Computed properties of InAuAgSb (P3m1)

InAuAgSb was built from InAuCuSb (P3m1; itself made from SnCu by substitution) by replacing Cu by Ag.

We optimised the atoms and lattice with plane-wave PBEsol, keeping the symmetry. For comparison we relaxed it with the machine-learned potential PET-OMat-S.

Computing times, on virtual CPUs of a shared Intel Xeon (Granite Rapids) server
Method | k-points | One run
PBEsol | 11×11×8 | 1.7 min on 1 CPU
r2SCAN | 11×11×8 | 1.9 min on 2 CPUs
PET-OMat-S | n/a | under 1 s on 1 CPU
One run is the wall time to compute the 4-atom cell from scratch, at fixed geometry with those k-points, plus any analysis of its bands, orbitals and charges, which differs between methods.

PBEsol: This metal's shear constants change too much with the k-mesh or smearing to give. The plasma energy is the unscreened one, from the bands' slopes on the Fermi surface, which was sampled on a fine grid of its own, and not on the k-mesh. It is not the plasmon's energy, which is shifted by transitions between bands. Among metals that have been measured, Drude fits to optical data mostly come within 10% of such values for simple and noble metals. They are up to about 40% lower for transition metals and their compounds, and lower still for strongly correlated ones. The mean over directions is a root mean square. Spin-orbit coupling can matter with Au: in tests on metals with 5d elements, it lowered the plasma energy by 5% typically and 17% at most. The resistivity is only the part that phonons cause in a perfect, ordered crystal, by the Boltzmann equation with harmonic phonons and no thermal expansion. In tests, half of 39 compounds measured 1.2 to 2 times PBEsol's, in part from their defects. A third measured more, carbides often several times as much, and a few somewhat less. Spin-orbit coupling is left out, and can matter with Au: in tests with Ta, W, Re, Ir and Pt, leaving it out put the resistivity 4 to 36% low. The mean over directions is the inverse of the mean conductivity, and is near a polycrystal's value.

The crystal is trigonal (P3m1). Its primitive cell in extended XYZ format, in Å:
4
Lattice="4.3235 0 0 -2.1617 3.7442 0 0 0 5.5475" pbc="T T T"
Ag 0 0 2.783
In 2.162 1.248 4.222
Sb 0 2.496 1.322
Au 0 0 5.543

At 0 K, PBEsol finds no imaginary vibration in a supercell of 72 atoms.

Property | PBEsol | PET-OMat-S
Formation energy (eV/atom) | −0.094 | −0.089
Volume per atom (Å³) | 22.45 | 23.90
Resistivity from phonons at 300 K (mean over directions), in μΩ cm | 12.8 | n/a
Drude plasma energy (mean over directions), in eV | 6.39 | n/a

It has no band gap in PBEsol.